Relaxed structures: Zn7S4Se3

In Zn7S4Se3, every Zn atom was replaced by Cd or Hg. Each began in the structure of Zn7S4Se3, and the atoms and the lattice relaxed within its symmetry.

Zn7S4Se3 (R3m), relaxed in r2SCAN (our DFT code):
{"group": "R3m", "cell": {"a": 3.891, "c": 66.959}, "sites": [["S", "3a", 0, 0, 0.0581], ["S", "3a", 0, 0, 0.1538], ["S", "3a", 0, 0, 0.6787], ["S", "3a", 0, 0, 0.9661], ["Se", "3a", 0, 0, 0.2519], ["Se", "3a", 0, 0, 0.4395], ["Se", "3a", 0, 0, 0.5354], ["Zn", "3a", 0, 0, 0.0011], ["Zn", "3a", 0, 0, 0.0928], ["Zn", "3a", 0, 0, 0.1887], ["Zn", "3a", 0, 0, 0.2886], ["Zn", "3a", 0, 0, 0.4762], ["Zn", "3a", 0, 0, 0.572], ["Zn", "3a", 0, 0, 0.7137]]}

Zn7S4Se3 (R3m), relaxed in r2SCAN+D4 (our DFT code):
{"group": "R3m", "cell": {"a": 3.876, "c": 66.716}, "sites": [["S", "3a", 0, 0, 0.0339], ["S", "3a", 0, 0, 0.3213], ["S", "3a", 0, 0, 0.8462], ["S", "3a", 0, 0, 0.9419], ["Se", "3a", 0, 0, 0.4646], ["Se", "3a", 0, 0, 0.5605], ["Se", "3a", 0, 0, 0.748], ["Zn", "3a", 0, 0, 0.2863], ["Zn", "3a", 0, 0, 0.428], ["Zn", "3a", 0, 0, 0.5238], ["Zn", "3a", 0, 0, 0.7114], ["Zn", "3a", 0, 0, 0.8113], ["Zn", "3a", 0, 0, 0.9072], ["Zn", "3a", 0, 0, 0.9989]]}

Zn7S4Se3 (R3m), relaxed in LDA (CP2K):
{"group": "R3m", "cell": {"a": 3.834, "c": 66.031}, "sites": [["S", "3a", 0, 0, 0.058], ["S", "3a", 0, 0, 0.1538], ["S", "3a", 0, 0, 0.6787], ["S", "3a", 0, 0, 0.9662], ["Se", "3a", 0, 0, 0.2521], ["Se", "3a", 0, 0, 0.4395], ["Se", "3a", 0, 0, 0.5355], ["Zn", "3a", 0, 0, 0.0011], ["Zn", "3a", 0, 0, 0.0927], ["Zn", "3a", 0, 0, 0.1886], ["Zn", "3a", 0, 0, 0.2887], ["Zn", "3a", 0, 0, 0.4762], ["Zn", "3a", 0, 0, 0.572], ["Zn", "3a", 0, 0, 0.7137]]}

Cd7S4Se3 (R3m), relaxed in r2SCAN (our DFT code):
{"group": "R3m", "cell": {"a": 4.235, "c": 72.579}, "sites": [["Cd", "3a", 0, 0, 0.0012], ["Cd", "3a", 0, 0, 0.093], ["Cd", "3a", 0, 0, 0.1888], ["Cd", "3a", 0, 0, 0.2885], ["Cd", "3a", 0, 0, 0.4762], ["Cd", "3a", 0, 0, 0.5719], ["Cd", "3a", 0, 0, 0.7138], ["S", "3a", 0, 0, 0.0579], ["S", "3a", 0, 0, 0.1537], ["S", "3a", 0, 0, 0.6786], ["S", "3a", 0, 0, 0.966], ["Se", "3a", 0, 0, 0.2519], ["Se", "3a", 0, 0, 0.4396], ["Se", "3a", 0, 0, 0.5354]]}

Cd7S4Se3 (R3m), relaxed in r2SCAN+D4 (our DFT code):
{"group": "R3m", "cell": {"a": 4.218, "c": 72.307}, "sites": [["Cd", "3a", 0, 0, 0.2863], ["Cd", "3a", 0, 0, 0.4281], ["Cd", "3a", 0, 0, 0.5238], ["Cd", "3a", 0, 0, 0.7114], ["Cd", "3a", 0, 0, 0.8113], ["Cd", "3a", 0, 0, 0.907], ["Cd", "3a", 0, 0, 0.9988], ["S", "3a", 0, 0, 0.034], ["S", "3a", 0, 0, 0.3214], ["S", "3a", 0, 0, 0.8463], ["S", "3a", 0, 0, 0.9421], ["Se", "3a", 0, 0, 0.4646], ["Se", "3a", 0, 0, 0.5604], ["Se", "3a", 0, 0, 0.7481]]}

Cd7S4Se3 (R3m), relaxed in LDA (CP2K):
{"group": "R3m", "cell": {"a": 4.172, "c": 71.645}, "sites": [["Cd", "3a", 0, 0, 0.2862], ["Cd", "3a", 0, 0, 0.4281], ["Cd", "3a", 0, 0, 0.5238], ["Cd", "3a", 0, 0, 0.7116], ["Cd", "3a", 0, 0, 0.8112], ["Cd", "3a", 0, 0, 0.9069], ["Cd", "3a", 0, 0, 0.9989], ["S", "3a", 0, 0, 0.0341], ["S", "3a", 0, 0, 0.3214], ["S", "3a", 0, 0, 0.8462], ["S", "3a", 0, 0, 0.942], ["Se", "3a", 0, 0, 0.4645], ["Se", "3a", 0, 0, 0.5603], ["Se", "3a", 0, 0, 0.7481]]}

Hg7S4Se3 (R3m), relaxed in r2SCAN (our DFT code):
{"group": "R3m", "cell": {"a": 4.267, "c": 73.313}, "sites": [["Hg", "3a", 0, 0, 0.2862], ["Hg", "3a", 0, 0, 0.4281], ["Hg", "3a", 0, 0, 0.5238], ["Hg", "3a", 0, 0, 0.7114], ["Hg", "3a", 0, 0, 0.8113], ["Hg", "3a", 0, 0, 0.9071], ["Hg", "3a", 0, 0, 0.9988], ["S", "3a", 0, 0, 0.034], ["S", "3a", 0, 0, 0.3214], ["S", "3a", 0, 0, 0.8462], ["S", "3a", 0, 0, 0.942], ["Se", "3a", 0, 0, 0.4645], ["Se", "3a", 0, 0, 0.5604], ["Se", "3a", 0, 0, 0.748]]}

Hg7S4Se3 (R3m), relaxed in LDA (CP2K):
{"group": "R3m", "cell": {"a": 4.195, "c": 72.151}, "sites": [["Hg", "3a", 0, 0, 0.0012], ["Hg", "3a", 0, 0, 0.0928], ["Hg", "3a", 0, 0, 0.1886], ["Hg", "3a", 0, 0, 0.2886], ["Hg", "3a", 0, 0, 0.4761], ["Hg", "3a", 0, 0, 0.5719], ["Hg", "3a", 0, 0, 0.7138], ["S", "3a", 0, 0, 0.058], ["S", "3a", 0, 0, 0.1537], ["S", "3a", 0, 0, 0.6786], ["S", "3a", 0, 0, 0.966], ["Se", "3a", 0, 0, 0.252], ["Se", "3a", 0, 0, 0.4397], ["Se", "3a", 0, 0, 0.5355]]}
